Crystal record: ZnGeTe2 (R3m)

This crystal was modelled from ZnGeSe2 (R3m) by replacing Se by Te.

The geometry is from r2SCAN+rVV10 (VASP, 500 eV cutoff) under symmetry constraints. Single-point runs followed with the hybrid HSE06 (VASP). Values from rev-vdW-DF2 (Quantum ESPRESSO) follow a separate relaxation.

Computing times, on virtual CPUs of a shared Intel Xeon server
Method | k-points | One run
r2SCAN+rVV10 (VASP) | 8×8×8 | not given
rev-vdW-DF2 (Quantum ESPRESSO) | 8×8×8 | 3.8 min on 2 CPUs
PBEsol0 (VASP) | 4×4×4 | not given
HSE06 (VASP) | 4×4×4 | not given
One run is the wall time to compute the 4-atom cell from scratch, at fixed geometry with those k-points, plus any analysis of its bands, orbitals and charges, which differs between methods.

Spin-orbit coupling is left out of the properties listed below, though the crystal holds Te.

The crystal is trigonal, R3m (No. 160, hexagonal axes), with a = 4.220 Å, c = 22.345 Å. Its sites are Zn 3a (0, 0, 0.0005); Ge 3a (0, 0, 0.1506); Te 3a (0, 0, 0.3780), 3a (0, 0, 0.8810). Zn has 4 Te at 2.63 to 2.67 Å; Ge has 6 Te at 2.82 to 3.40 Å.

Property | Method and value
Band gap (eV) | r2SCAN+rVV10 gives 1.18, HSE06 gives 1.50, rev-vdW-DF2 gives 0.89
Formation energy (eV/atom) | r2SCAN+rVV10 gives −0.216, rev-vdW-DF2 gives −0.194
Volume per atom (Å³) | r2SCAN+rVV10 gives 28.71, rev-vdW-DF2 gives 29.04
Bulk modulus (GPa) | rev-vdW-DF2 gives 39
Harmonic-mean electron mass (m_e) | r2SCAN+rVV10 gives 0.210, rev-vdW-DF2 gives 0.194
Harmonic-mean hole mass (m_e) | r2SCAN+rVV10 gives 0.57, rev-vdW-DF2 gives 0.60

In r2SCAN+rVV10 the gap is indirect; the valence edge is mainly Te p and Ge s; the conduction edge is mainly Zn s, Ge p and Te s. The hybrid PBEsol0 in the program VASP disagrees on the band gap, giving 2.05 eV.

At 0 K, rev-vdW-DF2 finds no imaginary vibration at the zone centre.